Relaxed structures: SnSi4C5

In SnSi4C5, one Sn atom in 5 was replaced by Sb or Bi. All runs used one cell of 50 atoms, in which the atoms and the lattice relaxed.

Bi substituting for Sn in SnSi4C5 (I-4m2), 1 in 5, relaxed in PBE (VASP):
{"group": "I-4", "cell": {"a": 7.139, "c": 22.763}, "sites": [["Bi", "2c", 0, 0.5, 0.25], ["C", "2a", 0, 0, 0], ["C", "4e", 0, 0, 0.1871], ["C", "4e", 0, 0, 0.4059], ["C", "8g", 0.0996, 0.3004, 0.9058], ["C", "8g", 0.0999, 0.3001, 0.5], ["C", "8g", 0.1, 0.3, 0.0943], ["C", "8g", 0.1003, 0.3003, 0.6871], ["C", "8g", 0.1033, 0.2932, 0.3142], ["Si", "4f", 0, 0.5, 0.0471], ["Si", "4f", 0, 0.5, 0.6414], ["Si", "8g", 0.0995, 0.8025, 0.1407], ["Si", "8g", 0.1001, 0.7998, 0.953], ["Si", "8g", 0.1003, 0.7997, 0.547], ["Si", "8g", 0.1023, 0.8016, 0.3593], ["Sn", "8g", 0.0961, 0.7986, 0.7505]]}
